Relaxed structures from a DFT study of As on Al's site in AlN (P63mc)

They can include metastable forms and reference structures, such as a clean host or a free molecule. Learned potentials proposed many of the starting structures, and made any amorphous part.

A periodic cell (Al31AsN32), relaxed in DD-RSH-CAM:
64
Lattice="7.7677 2.6908 -4.9791 -1.5535 8.0724 -4.9791 7.7677 2.6908 4.9791" pbc="T T T"
N 4.663 9.899 -8.054
N 7.769 9.891 -8.057
Al 3.113 8.973 -7.46
Al 6.214 8.992 -7.459
N 7.759 6.252 -5.693
N 4.659 6.279 -5.553
N 3.089 8.947 -5.562
N 9.324 8.94 -5.558
N 6.218 8.959 -5.557
N 10.901 11.671 -5.558
Al 4.664 4.493 -4.98
As 7.765 4.485 -4.983
Al 3.106 7.175 -4.958
Al 6.208 7.168 -4.98
Al 9.314 7.159 -4.978
Al 10.871 9.868 -4.975
Al 12.439 12.57 -4.979
Al 4.639 9.826 -4.943
Al 7.784 9.828 -4.938
N 1.582 4.504 -3.063
N 4.688 4.476 -3.077
N 10.853 4.47 -3.078
N 3.114 7.171 -3.06
N 6.235 7.154 -3.077
N 9.294 7.156 -3.074
N 12.387 7.19 -3.057
N 4.657 9.831 -3.064
N 7.764 9.834 -3.058
N 10.866 9.871 -3.075
N 13.949 9.894 -3.057
Al 3.118 3.595 -2.476
Al 1.555 6.284 -2.477
Al 4.675 6.269 -2.48
Al 10.854 6.266 -2.479
Al 3.103 8.965 -2.477
Al 6.213 8.955 -2.476
Al 9.32 8.962 -2.481
Al 12.415 8.976 -2.475
Al 6.195 3.579 -2.345
Al 9.342 3.575 -2.347
Al 7.765 6.298 -2.345
N 7.769 4.483 -2.236
N 1.529 0.91 -0.711
N 14 6.298 -0.714
N 3.081 3.58 -0.578
N 4.659 6.278 -0.58
N 10.885 6.279 -0.578
N 6.207 8.994 -0.579
N 9.331 8.995 -0.583
N 6.095 3.519 -0.457
N 9.44 3.518 -0.458
N 7.767 6.415 -0.457
Al 7.766 4.485 -0.243
Al 3.105 1.796 -0.004
Al 4.614 4.488 0.039
Al 10.915 4.488 0.041
Al 6.187 7.213 0.04
Al 9.345 7.213 0.036
Al 7.764 9.866 -0.004
N 7.763 4.487 1.781
N 10.901 4.504 1.922
Al 6.223 3.595 2.342
Al 9.305 3.596 2.347
Al 7.765 6.266 2.342

A periodic cell (Al31AsN32, charge -1, net moment 1 μB), relaxed in DD-RSH-CAM:
64
Lattice="7.7677 2.6908 -4.9791 -1.5535 8.0724 -4.9791 7.7677 2.6908 4.9791" pbc="T T T"
N 4.648 9.879 -8.051
N 7.76 9.892 -8.062
Al 3.098 8.972 -7.456
Al 6.201 8.987 -7.466
N 7.767 6.356 -5.725
N 4.647 6.273 -5.557
N 9.328 8.941 -5.56
N 3.1 8.951 -5.558
N 6.21 8.962 -5.568
N 10.878 11.622 -5.55
Al 9.315 7.15 -4.965
Al 3.099 7.174 -4.965
Al 6.207 7.161 -5.002
Al 4.641 9.832 -4.95
Al 7.779 9.819 -4.954
Al 10.864 9.85 -4.97
Al 12.406 12.582 -4.989
As 8.061 4.654 -4.866
N 1.565 4.502 -3.079
N 4.663 4.477 -3.08
N 10.877 4.468 -3.055
N 6.23 7.145 -3.09
N 3.105 7.167 -3.067
N 9.299 7.176 -3.055
N 12.375 7.197 -3.081
N 4.662 9.817 -3.081
N 7.757 9.825 -3.077
N 10.856 9.869 -3.069
N 13.931 9.892 -3.079
Al 3.103 3.594 -2.488
Al 1.547 6.277 -2.477
Al 4.665 6.263 -2.493
Al 10.858 6.27 -2.468
Al 3.115 8.96 -2.462
Al 6.207 8.95 -2.485
Al 9.312 8.969 -2.473
Al 12.406 8.97 -2.477
Al 6.173 3.568 -2.383
Al 9.345 3.581 -2.358
Al 7.768 6.297 -2.361
N 7.748 4.471 -2.295
N 1.629 0.868 -0.743
N 13.797 6.182 -0.717
N 3.09 3.585 -0.595
N 4.654 6.274 -0.593
N 10.828 6.276 -0.577
N 6.198 8.991 -0.587
N 9.318 8.987 -0.578
N 6.093 3.518 -0.489
N 9.412 3.52 -0.471
N 7.744 6.393 -0.474
Al 7.743 4.472 -0.227
Al 3.104 1.801 0.01
Al 4.618 4.484 0.026
Al 10.908 4.484 0.022
Al 6.171 7.213 0.024
Al 9.319 7.206 0.026
Al 12.421 7.151 -0.015
Al 7.755 9.876 -0.018
N 7.74 4.475 1.803
N 10.892 4.504 1.9
Al 6.191 3.577 2.432
Al 9.301 3.587 2.35
Al 7.746 6.269 2.35

A periodic cell (Al31AsN32, charge -2), relaxed in DD-RSH-CAM:
64
Lattice="7.7677 2.6908 -4.9791 -1.5535 8.0724 -4.9791 7.7677 2.6908 4.9791" pbc="T T T"
N 4.655 9.886 -8.051
N 7.772 9.899 -8.05
Al 6.207 8.996 -7.465
Al 3.1 8.986 -7.445
N 7.758 6.402 -5.731
N 4.642 6.277 -5.556
N 3.096 8.967 -5.55
N 6.216 8.966 -5.572
N 9.338 8.914 -5.543
N 10.873 11.576 -5.534
Al 3.098 7.191 -4.957
Al 6.213 7.156 -5.004
Al 4.645 9.834 -4.962
Al 7.795 9.808 -4.952
Al 10.863 9.827 -4.957
Al 12.39 12.583 -4.999
Al 9.319 7.085 -4.937
As 8.186 4.719 -4.784
N 1.565 4.504 -3.074
N 4.676 4.485 -3.087
N 6.247 7.148 -3.086
N 3.113 7.168 -3.06
N 12.373 7.218 -3.107
N 4.684 9.801 -3.106
N 7.769 9.826 -3.078
N 10.863 9.88 -3.055
N 13.931 9.902 -3.081
N 10.919 4.474 -3.017
N 9.323 7.202 -3.02
Al 3.115 3.6 -2.494
Al 1.557 6.272 -2.457
Al 4.677 6.267 -2.497
Al 6.22 8.956 -2.487
Al 9.323 8.982 -2.456
Al 12.41 8.975 -2.474
Al 6.202 3.585 -2.409
Al 7.795 6.308 -2.354
Al 10.88 6.278 -2.443
Al 3.144 8.967 -2.44
Al 9.372 3.594 -2.349
N 7.778 4.485 -2.282
N 1.68 0.839 -0.752
N 13.604 6.072 -0.802
N 3.127 3.603 -0.616
N 4.665 6.28 -0.599
N 10.787 6.284 -0.557
N 6.2 8.995 -0.587
N 9.319 8.996 -0.563
N 6.112 3.524 -0.504
N 9.422 3.512 -0.464
N 7.737 6.4 -0.469
Al 7.755 4.475 -0.222
Al 3.066 1.832 0.037
Al 4.636 4.491 0.011
Al 10.922 4.485 0.018
Al 12.411 7.138 -0.026
Al 6.171 7.222 0.025
Al 9.304 7.216 0.037
Al 7.754 9.892 -0.013
N 7.739 4.475 1.81
N 10.897 4.509 1.895
Al 6.171 3.563 2.433
Al 9.303 3.589 2.366
Al 7.743 6.269 2.371

A periodic cell (Al31AsN32, charge -3, net moment 1 μB), relaxed in DD-RSH-CAM:
64
Lattice="7.7677 2.6908 -4.9791 -1.5535 8.0724 -4.9791 7.7677 2.6908 4.9791" pbc="T T T"
N 7.8 9.841 -8.016
N 4.652 9.885 -8.035
Al 3.094 8.985 -7.441
Al 6.213 8.986 -7.449
N 7.718 6.56 -5.729
N 4.631 6.292 -5.55
N 6.184 9.011 -5.567
N 9.366 8.937 -5.532
N 3.112 8.969 -5.545
N 10.91 11.594 -5.52
Al 9.271 7.087 -4.957
Al -0.009 7.19 -4.969
Al 3.087 7.192 -4.957
Al 6.207 7.191 -4.997
Al 7.792 9.818 -4.993
Al 4.636 9.855 -4.953
Al 12.434 12.635 -4.98
Al 10.874 9.846 -4.947
As 8.281 4.299 -4.635
N 1.576 4.49 -3.072
N 4.661 4.488 -3.081
N 3.112 7.175 -3.056
N 6.217 7.174 -3.076
N 12.366 7.236 -3.11
N 4.69 9.825 -3.098
N 7.77 9.814 -3.122
N 13.915 9.901 -3.09
N 10.969 4.488 -2.995
N 9.312 7.18 -3.039
N 10.855 9.879 -3.046
Al 3.104 3.583 -2.492
Al 4.669 6.274 -2.494
Al 6.223 8.974 -2.492
Al 9.312 8.972 -2.462
Al 12.407 8.985 -2.467
Al 6.181 3.582 -2.4
Al 9.346 3.612 -2.44
Al 1.57 6.252 -2.437
Al 7.765 6.33 -2.374
Al 10.886 6.282 -2.445
Al 3.166 8.976 -2.421
N 7.722 4.525 -2.281
N 1.832 0.731 -0.848
N 13.574 6.099 -0.813
N 3.097 3.584 -0.604
N 4.658 6.28 -0.599
N 10.782 6.29 -0.566
N 6.206 8.996 -0.596
N 9.327 8.964 -0.565
N 6.092 3.54 -0.496
N 9.413 3.532 -0.509
N 7.731 6.415 -0.48
Al 7.747 4.495 -0.233
Al 3.065 1.804 0.048
Al 4.608 4.494 0.013
Al 10.929 4.487 -0.018
Al 6.168 7.225 0.025
Al 9.3 7.205 0.045
Al 12.391 7.158 -0.025
N 7.746 4.489 1.809
N 10.912 4.513 1.857
Al 9.322 3.582 2.33
Al 6.173 3.588 2.432
Al 7.74 6.284 2.44

A periodic cell (Al31AsN32, charge -4), relaxed in DD-RSH-CAM:
64
Lattice="7.7677 2.6908 -4.9791 -1.5535 8.0724 -4.9791 7.7677 2.6908 4.9791" pbc="T T T"
N 7.813 9.757 -7.972
N 4.646 9.867 -8.032
Al 3.078 8.978 -7.446
Al 6.214 8.952 -7.439
N 7.708 6.735 -5.821
N 4.624 6.288 -5.561
N 6.139 9.031 -5.566
N 9.395 8.947 -5.528
N 3.09 8.963 -5.549
N 10.922 11.592 -5.527
Al 9.246 7.095 -4.979
Al 3.069 7.185 -4.966
Al 6.204 7.206 -5.018
Al 7.786 9.803 -5.035
Al 4.605 9.859 -4.957
Al 12.452 12.647 -4.979
Al -0.048 7.25 -4.933
Al 10.882 9.851 -4.947
As 8.263 4.189 -4.549
N 7.761 9.801 -3.163
N 1.597 4.468 -3.106
N 4.655 4.477 -3.094
N 3.107 7.165 -3.064
N 6.209 7.167 -3.094
N 9.303 7.172 -3.053
N 12.351 7.234 -3.127
N 4.689 9.819 -3.106
N 13.883 9.887 -3.127
N 10.983 4.485 -2.993
N 10.845 9.872 -3.048
Al 3.099 3.56 -2.507
Al 9.331 3.572 -2.506
Al 4.664 6.266 -2.512
Al 10.88 6.271 -2.459
Al 6.226 8.974 -2.506
Al 9.29 8.974 -2.467
Al 12.396 8.977 -2.479
Al 6.171 3.567 -2.407
Al 1.573 6.208 -2.424
Al 7.755 6.309 -2.407
Al 3.169 8.972 -2.424
N 7.699 4.513 -2.258
N 1.835 0.724 -0.925
N 13.545 6.084 -0.844
N 3.071 3.571 -0.614
N 4.652 6.272 -0.62
N 10.774 6.295 -0.587
N 6.202 8.991 -0.613
N 9.307 8.97 -0.57
N 6.066 3.539 -0.503
N 9.412 3.524 -0.531
N 7.726 6.414 -0.503
Al 7.74 4.489 -0.258
Al 10.929 4.483 -0.056
Al 3.009 1.781 0.045
Al 4.583 4.488 -0.002
Al 6.163 7.223 -0.002
Al 9.291 7.21 0.023
Al 12.386 7.153 -0.039
N 7.733 4.493 1.783
N 10.918 4.507 1.816
Al 9.316 3.579 2.284
Al 6.165 3.586 2.41
Al 7.734 6.304 2.411

A periodic cell (Al31AsN32, charge -1, atomic moments summing to 0.6 μB), relaxed in r2SCAN:
64
Lattice="7.7677 2.6908 -4.9791 -1.5535 8.0724 -4.9791 7.7677 2.6908 4.9791" pbc="T T T"
N 4.65 9.884 -8.034
N 7.784 9.872 -8.034
Al 3.104 8.977 -7.453
Al 6.214 8.987 -7.448
N 7.758 6.482 -5.694
N 4.655 6.295 -5.556
N 3.091 8.964 -5.558
N 6.193 9.008 -5.556
N 9.356 8.984 -5.55
N 10.907 11.671 -5.559
Al -0.012 7.178 -4.968
Al 3.101 7.184 -4.964
Al 6.23 7.192 -4.993
Al 9.288 7.18 -4.988
Al 7.784 9.835 -4.958
Al 4.634 9.852 -4.953
Al 10.884 9.885 -4.97
Al 12.453 12.581 -4.964
As 7.769 4.149 -4.832
N 1.594 4.507 -3.081
N 4.692 4.486 -3.089
N 10.852 4.478 -3.083
N 3.112 7.183 -3.067
N 6.22 7.176 -3.081
N 9.305 7.18 -3.073
N 12.38 7.207 -3.077
N 4.653 9.849 -3.078
N 7.76 9.842 -3.078
N 10.864 9.881 -3.07
N 13.939 9.899 -3.08
Al 3.119 3.603 -2.484
Al 1.566 6.276 -2.461
Al 4.675 6.283 -2.493
Al 10.853 6.28 -2.487
Al 3.107 8.976 -2.476
Al 6.207 8.969 -2.488
Al 9.315 8.976 -2.477
Al 12.418 8.989 -2.475
Al 6.195 3.577 -2.365
Al 9.343 3.569 -2.363
Al 7.764 6.327 -2.388
N 7.77 4.508 -2.305
N 1.631 0.844 -0.748
N 13.9 6.241 -0.749
N 3.081 3.592 -0.587
N 4.661 6.287 -0.594
N 10.876 6.286 -0.59
N 6.208 8.982 -0.597
N 9.329 8.987 -0.579
N 9.426 3.542 -0.472
N 6.104 3.552 -0.475
N 7.767 6.416 -0.491
Al 7.767 4.511 -0.228
Al 3.095 1.802 -0.017
Al 4.606 4.505 0.024
Al 10.923 4.499 0.024
Al 6.192 7.212 0.026
Al 9.341 7.211 0.029
Al 12.433 7.192 -0.02
N 7.762 4.513 1.798
N 10.906 4.515 1.902
Al 6.212 3.614 2.349
Al 9.312 3.607 2.348
Al 7.766 6.3 2.434
